Relaxed structures: Cs2TiP2

One point defect at a time was put into Cs2TiP2: Cs vacancy; H interstitial. The perfect cell has 30 atoms. Its lattice was held, and the atoms relaxed.

Cs2TiP2 (Ibam), relaxed in r2SCAN:
{"group": "Ibam", "cell": {"a": 7.701, "b": 14.202, "c": 6.476}, "sites": [["Cs", "8j", 0.1476, 0.3459, 0.5], ["P", "8j", 0.1622, 0.0883, 0.5], ["Ti", "4a", 0, 0, 0.25]]}

Cs2TiP2 (Ibam), relaxed in r2SCAN+D3(BJ)-ATM:
{"group": "Ibam", "cell": {"a": 7.621, "b": 14.103, "c": 6.453}, "sites": [["Cs", "8j", 0.1455, 0.3453, 0.5], ["P", "8j", 0.1638, 0.0889, 0.5], ["Ti", "4a", 0, 0, 0.25]]}

A neutral Cs vacancy in Cs2TiP2 (Ibam), 30-atom cell, relaxed in r2SCAN:
29
Lattice="-3.8507 7.101 -3.238 -3.8507 -7.101 -3.238 -7.7014 0 12.9522" pbc="T T T"
Ti -7.73 -0.136 -4.861
P -6.499 1.138 -3.247
Cs -4.695 -2.164 -2.83
Ti -7.799 -0.027 -1.623
Cs -6.555 -4.913 -0.076
Cs -5.02 2.154 -0.089
P -6.627 -1.283 0.028
P -1.23 1.193 0.006
P -9.045 1.269 -0.009
P -5.124 5.767 0.027
Ti -7.808 0.025 1.617
Cs -4.751 -2.165 2.878
Cs -8.816 -4.831 3.203
P -6.46 1.236 3.196
Cs -6.65 4.874 3.2
P -9.039 -1.196 3.271
Cs -10.474 2.266 3.275
Ti -7.691 0.012 4.842
P -6.401 -1.205 6.441
P -10.289 -5.84 6.516
Cs -10.458 -2.165 6.528
P -14.068 -1.251 6.472
P -8.921 1.278 6.472
Cs -8.814 4.922 6.472
Cs -12.752 2.242 6.602
Ti -7.644 0.038 8.083
P -8.876 -1.252 9.646
Cs -10.404 2.253 9.753
Ti -7.693 -0.054 11.347

A neutral Cs vacancy in Cs2TiP2 (Ibam), 30-atom cell, relaxed in PBEsol:
29
Lattice="-3.7635 6.9827 -3.2077 -3.7635 -6.9827 -3.2077 -7.527 0 12.8308" pbc="T T T"
Ti -7.559 -0.139 -4.816
P -6.32 1.123 -3.222
Cs -4.621 -2.132 -2.839
Ti -7.621 -0.021 -1.606
Cs -6.39 -4.822 -0.069
Cs -4.903 2.111 -0.086
P -6.454 -1.272 0.028
P -1.22 1.196 0.008
P -8.858 1.275 -0.009
P -5.027 5.65 0.033
Ti -7.628 0.033 1.603
Cs -4.667 -2.124 2.88
Cs -8.624 -4.752 3.177
P -8.852 -1.191 3.238
P -6.284 1.233 3.169
Cs -10.229 2.227 3.244
Cs -6.484 4.793 3.177
Ti -7.515 0.013 4.797
P -13.727 -1.247 6.41
P -6.235 -1.203 6.382
P -8.743 1.274 6.41
Cs -8.623 4.839 6.411
P -10.036 -5.728 6.459
Cs -10.207 -2.134 6.459
Cs -12.467 2.201 6.534
Ti -7.471 0.039 8.007
P -8.702 -1.246 9.552
Cs -10.169 2.213 9.657
Ti -7.524 -0.056 11.241

A neutral Cs vacancy in Cs2TiP2 (Ibam), 30-atom cell, relaxed in r2SCAN+D3(BJ)-ATM:
29
Lattice="-3.8104 7.0517 -3.2264 -3.8104 -7.0517 -3.2264 -7.6207 0 12.9056" pbc="T T T"
Ti -7.651 -0.125 -4.843
P -6.428 1.167 -3.239
Cs -4.644 -2.166 -2.826
Ti -7.711 -0.01 -1.616
Cs -6.498 -4.86 -0.069
Cs -4.946 2.146 -0.081
P -6.533 -1.264 0.025
P -1.243 1.187 0.002
P -8.963 1.274 -0.004
P -5.069 5.723 0.032
Ti -7.722 0.029 1.613
Cs -4.687 -2.159 2.863
Cs -8.717 -4.793 3.196
P -6.378 1.236 3.19
Cs -6.589 4.835 3.185
P -8.953 -1.199 3.256
Cs -10.376 2.255 3.263
Ti -7.611 0.008 4.825
P -6.322 -1.208 6.417
P -8.845 1.269 6.449
Cs -8.712 4.873 6.45
P -10.173 -5.798 6.493
Cs -10.359 -2.169 6.505
P -13.911 -1.249 6.454
Cs -12.597 2.223 6.564
Ti -7.566 0.031 8.055
P -8.794 -1.261 9.612
Cs -10.325 2.237 9.712
Ti -7.618 -0.059 11.308

A neutral H interstitial in Cs2TiP2 (Ibam), 30-atom cell, spin-polarized, relaxed in r2SCAN:
31
Lattice="-3.8507 7.101 -3.238 -3.8507 -7.101 -3.238 -7.7014 0 12.9522" pbc="T T T"
Ti -7.706 0.019 -4.897
Cs -5 -2.182 -3.257
P -6.445 1.269 -3.285
Ti -7.699 0.038 -1.651
P -1.275 1.248 -0.05
Cs -6.562 -4.878 -0.038
Cs -2.726 -2.178 -0.041
P -6.46 -1.215 -0.023
P -8.935 1.309 -0.035
Cs -5.002 2.237 -0.029
P -5.107 5.887 -0.027
Ti -7.697 0.055 1.596
Cs -8.826 -4.834 3.209
Cs -4.98 -2.127 3.211
P -8.943 -1.185 3.224
P -6.444 1.315 3.212
Cs -10.342 2.299 3.21
Cs -6.557 4.975 3.217
Ti -7.682 0.065 4.844
P -10.175 -5.758 6.413
P -14.169 -1.253 6.446
Cs -10.422 -2.074 6.466
P -6.423 -1.177 6.467
P -8.949 1.306 6.457
Cs -12.636 2.2 6.462
Cs -8.829 4.933 6.46
H -10.914 -5.28 7.62
Ti -7.721 0.032 8.091
P -8.977 -1.256 9.694
Cs -10.463 2.192 9.694
Ti -7.709 -0.003 11.286

A neutral H interstitial in Cs2TiP2 (Ibam), 30-atom cell, spin-polarized, relaxed in PBEsol:
31
Lattice="-3.7635 6.9827 -3.2077 -3.7635 -6.9827 -3.2077 -7.527 0 12.8308" pbc="T T T"
Ti -7.53 0.02 -4.855
P -6.279 1.269 -3.255
Cs -4.89 -2.137 -3.231
Ti -7.525 0.037 -1.637
P -1.259 1.256 -0.053
Cs -6.404 -4.797 -0.04
Cs -2.659 -2.141 -0.043
P -6.292 -1.213 -0.024
P -8.752 1.306 -0.033
Cs -4.892 2.199 -0.031
P -5.011 5.771 -0.03
Ti -7.52 0.054 1.58
Cs -8.63 -4.755 3.185
Cs -4.872 -2.093 3.18
P -8.759 -1.185 3.196
P -6.274 1.31 3.184
Cs -10.102 2.254 3.183
Cs -6.397 4.892 3.187
Ti -7.502 0.062 4.798
P -9.937 -5.656 6.358
Cs -10.183 -2.043 6.402
P -13.825 -1.252 6.382
P -6.251 -1.178 6.408
P -8.761 1.297 6.402
Cs -12.357 2.166 6.397
Cs -8.635 4.852 6.398
H -10.723 -5.171 7.577
Ti -7.541 0.025 8.012
P -8.793 -1.255 9.596
Cs -10.214 2.155 9.598
Ti -7.532 -0.002 11.182

A neutral H interstitial in Cs2TiP2 (Ibam), 30-atom cell, spin-polarized, relaxed in r2SCAN+D3(BJ)-ATM:
31
Lattice="-3.8104 7.0517 -3.2264 -3.8104 -7.0517 -3.2264 -7.6207 0 12.9056" pbc="T T T"
Ti -7.627 0.018 -4.88
P -6.366 1.266 -3.274
Cs -4.936 -2.177 -3.247
Ti -7.619 0.036 -1.645
Cs -6.508 -4.838 -0.038
Cs -2.714 -2.173 -0.041
P -6.38 -1.216 -0.023
P -1.28 1.244 -0.049
P -8.854 1.306 -0.035
Cs -4.934 2.226 -0.031
P -5.066 5.836 -0.027
Ti -7.615 0.053 1.59
Cs -8.718 -4.793 3.199
Cs -4.913 -2.122 3.201
P -8.861 -1.185 3.213
P -6.362 1.312 3.2
Cs -10.245 2.291 3.199
Cs -6.501 4.931 3.207
Ti -7.599 0.065 4.827
P -10.063 -5.706 6.39
Cs -10.331 -2.064 6.441
P -14.01 -1.251 6.421
P -6.341 -1.175 6.443
P -8.863 1.306 6.433
Cs -12.49 2.191 6.438
Cs -8.722 4.896 6.437
H -10.797 -5.23 7.603
Ti -7.64 0.031 8.061
P -8.896 -1.257 9.657
Cs -10.361 2.186 9.657
Ti -7.631 -0.002 11.244
